Relaxed structures: HfZrSn

Films of HfZrSn were cut with (001) or (100) faces. Each has the bulk's composition, and bare surfaces. Indices refer to the conventional cell of the ordered crystal (P4/nmm). The in-plane lattice was held at the bulk's, and all atoms relaxed.

HfZrSn (P4/nmm), relaxed in r2SCAN (VASP):
{"group": "P4/nmm", "origin": 2, "cell": {"a": 4.147, "c": 7.916}, "sites": [["Hf", "2a", 0.25, 0.75, 0], ["Sn", "2c", 0.25, 0.25, 0.2764], ["Zr", "2c", 0.25, 0.25, 0.6508]]}

HfZrSn (P4/nmm), relaxed in PBEsol (Quantum ESPRESSO):
{"group": "P4/nmm", "origin": 2, "cell": {"a": 4.089, "c": 7.903}, "sites": [["Hf", "2a", 0.25, 0.75, 0], ["Sn", "2c", 0.25, 0.25, 0.2767], ["Zr", "2c", 0.25, 0.25, 0.6471]]}

The (001) surface of HfZrSn (P4/nmm), 7.9 Å film, relaxed in r2SCAN (VASP):
6
Lattice="4.1471 0 0 0 4.1471 0 0 0 18.5857" pbc="T T F"
Sn 2.074 0 6.922
Zr 0 2.074 6.926
Hf 0 0 9.293
Hf 2.074 2.074 9.293
Zr 2.074 0 11.659
Sn 0 2.074 11.663

The (001) surface of HfZrSn (P4/nmm), 7.9 Å film, relaxed in PBEsol (Quantum ESPRESSO):
6
Lattice="4.089 0 0 0 4.089 0 0 0 18.5857" pbc="T T F"
Sn 2.045 0 6.915
Zr 0 2.045 6.937
Hf 0 0 9.293
Hf 2.045 2.045 9.293
Zr 2.045 0 11.648
Sn 0 2.045 11.67

The (100) surface of HfZrSn (P4/nmm), 10.2 Å film, relaxed in r2SCAN (VASP):
15
Lattice="4.1471 0 0 0 7.9156 0 0 0 21.1722" pbc="T T F"
Sn 0 2.178 6.309
Hf 2.074 7.863 6.35
Zr 0 5.203 6.608
Hf 0 0.008 8.452
Zr 2.074 2.706 8.467
Sn 2.074 5.719 8.528
Hf 2.074 0.012 10.586
Sn 0 2.223 10.586
Zr 0 5.21 10.586
Sn 2.074 5.719 12.645
Hf 0 0.008 12.72
Zr 2.074 2.706 12.705
Zr 0 5.203 14.564
Hf 2.074 7.863 14.822
Sn 0 2.178 14.863

The (100) surface of HfZrSn (P4/nmm), 10.2 Å film, relaxed in PBEsol (Quantum ESPRESSO):
15
Lattice="4.089 0 0 0 7.9024 0 0 0 21.1722" pbc="T T F"
Sn 0 2.154 6.367
Hf 2.045 7.794 6.383
Zr 0 5.131 6.691
Hf 0 0.028 8.477
Zr 2.045 2.775 8.503
Sn 2.045 5.743 8.576
Hf 2.045 0.05 10.586
Sn 0 2.235 10.586
Zr 0 5.171 10.586
Sn 2.045 5.743 12.596
Hf 0 0.028 12.695
Zr 2.045 2.775 12.669
Zr 0 5.131 14.482
Sn 0 2.154 14.806
Hf 2.045 7.794 14.79
